Tetragonal CsVSb from first principles

This crystal was built from RbMnBi (P4/nmm) by replacing Bi by Sb, then replacing Rb by Cs, then replacing Mn by V.

Method
The geometry is from PBEsol (GPAW, 550 eV cutoff) under symmetry constraints. Single-point runs followed with r2SCAN+rVV10 (VASP) and TASK (VASP). Values from the machine-learned potential SevenNet-l3i5 follow a separate relaxation.

Computing times, on virtual CPUs of a shared AMD EPYC server
Method | k-points | One run
PBEsol (GPAW) | 8×8×4 | 89 s on 8 CPUs
r2SCAN+rVV10 (VASP) | 8×8×4 | not given
TASK (VASP) | 8×8×4 | not given
HSE06 (VASP) | 5×5×3 | not given
SevenNet-l3i5 | n/a | under 1 s on 1 CPU
PBEsol+DMFT (w2dynamics) | 8×8×4 | not given
One run is the wall time to compute the 6-atom cell from scratch, at fixed geometry with those k-points, plus any analysis of its bands, orbitals and charges, which differs between methods. DMFT's k-points and times are for primitive cells, which can have fewer atoms, and one run covers its bands and all the iterations of its loop.

The cell's proportions changed by 64% as it relaxed. TASK is a meta-GGA for band gaps, whose exchange depends strongly on the kinetic energy density, with LDA correlation. The density of states is a broadened average over interpolated bands, and can be 20% or more from the value at the Fermi level itself. Bulk CsVSb was computed with one antiparallel order, which can lower its symmetry. At its relaxed geometry under PBEsol, the parallel order ends within 15 meV per magnetic atom, so the true order is left open.

Properties
Property | PBEsol | SevenNet-l3i5 | r2SCAN+rVV10 | TASK
Formation energy (eV/atom) | −0.080 | −0.225 | n/a | n/a
Volume per atom (Å³) | 35.97 | 39.75 | n/a | n/a
Density of states at E_F (states/eV per atom) | 1.12 | n/a | 0.76 | 0.74

It has no band gap in PBEsol, and the states at the Fermi level are mainly V d. Local-orbital LDA in the program SIESTA has no result, as it relaxes the crystal to another structure. Dynamical mean-field theory (PBEsol+DMFT in w2dynamics; U = 4.9 eV and J = 0.64 eV on V d; a static U of 2 eV on Sb p) describes the paramagnet at 600 K. Such results depend on U and J, and some true Mott insulators stay metals. The paramagnet is a metal whose quasiparticles are damped, so its mass enhancement is rough. It has a mass enhancement of 2.4 and unscreened d moments of up to 1.3 μB.

Stability
At 0 K, SevenNet-l3i5 finds almost no stiffness against one strain.

Structure
The crystal is tetragonal (P4/nmm). Its primitive cell in fractional coordinates:
a, b, c = 4.05, 4.05, 13.157 Å; α, β, γ = 90°, 90°, 90°
V 0 0 0
V 0.5 0.5 0
Cs 0 0.5 0.2984
Cs 0.5 0 0.7016
Sb 0 0.5 0.8663
Sb 0.5 0 0.1337